Computed properties of ScZrTiNbC4 (Imma)

This crystal was modelled from ScZr2NbC4 (P2/m) by rearranging the Zr and Nb atoms into a pattern of space group Imma, then replacing 50% of the Zr by Ti in an ordered pattern.

The geometry is from r2SCAN (our DFT code, 500 eV cutoff) under symmetry constraints. Values from the hybrid HSE06 (our DFT code) and PBEsol (our DFT code) follow a separate relaxation.

Computing times, on virtual CPUs of a shared AMD EPYC server
Method | k-points | One run
r2SCAN (our DFT code) | 7×7×7 | 2 min on 1 CPU
r2SCAN (VASP) | 7×7×7 | not given
PBEsol (our DFT code) | 7×7×7 | 68 s on 1 CPU
mBEEF (VASP) | 7×7×7 | not given
r2SCAN+rVV10 (our DFT code) | 7×7×7 | 69 s on 1 CPU
HSE12s+SOC (our DFT code) | 7×7×7 | 9.1 min on 16 CPUs
HSE06 (our DFT code) | 7×7×7 | 87 s on 12 CPUs
PBEsol+DMFT (w2dynamics) | 8×8×8 | not given
One run is the wall time to compute the 16-atom cell from scratch, at fixed geometry with those k-points, plus any analysis of its bands, orbitals and charges, which differs between methods. DMFT's k-points and times are for primitive cells, which can have fewer atoms, and one run covers its bands and all the iterations of its loop.

The formation energy's elemental references include diamond-cubic C. HSE06 tends to make a metal's bands too wide and its moments too large, so a GGA is often nearer to measurement. The density of states is a broadened average over interpolated bands, and can be 20% or more from the value at the Fermi level itself.

Property | r2SCAN | HSE06 | PBEsol
Formation energy (eV/atom) | −0.859 | −0.805 | −0.744
Volume per atom (Å³) | 11.69 | 11.52 | 11.39
Density of states within 0.4 eV of E_F (states/eV per atom) | 0.16 | 0.12 | 0.18

It has no band gap in r2SCAN. It has none in HSE12s+SOC or HSE06 either. Dynamical mean-field theory (PBEsol+DMFT in w2dynamics; U = 3 eV and J = 0.48 eV on Nb d; U = 3.7 eV and J = 0.57 eV on Ti d) describes the paramagnet at 600 K. Such results depend on U and J. The paramagnet is a Fermi liquid. It has a mass enhancement of 1.0 and no large unscreened d moment.

At 0 K, PBEsol finds no imaginary vibration at the zone centre. Its r2SCAN energy of mixing from ScZr2NbC4 and ScTi2NbC4 in the Imma structure is +39 meV/atom.

The crystal is orthorhombic (Imma). Its primitive cell in fractional coordinates:
a, b, c = 6.414, 6.414, 6.414 Å; α, β, γ = 60.13°, 89.71°, 119.8°
C 0.2507 0.4918 0.2575
C 0.7507 0.9918 0.2575
C 0.7493 0.4918 0.7589
C 0.2493 0.9918 0.7589
C 0.25 0.4931 0.7569
C 0.75 0.9918 0.7582
C 0.25 0.9918 0.2582
C 0.75 0.4905 0.2595
Sc 0 0.9918 0.0082
Sc 0.5 0.4918 0.0082
Ti 0 0.4918 0.0082
Ti 0.5 0.4918 0.5082
Nb 0.5 0.9918 0.0082
Nb 0 0.9918 0.5082
Zr 0 0.4918 0.5082
Zr 0.5 0.9918 0.5082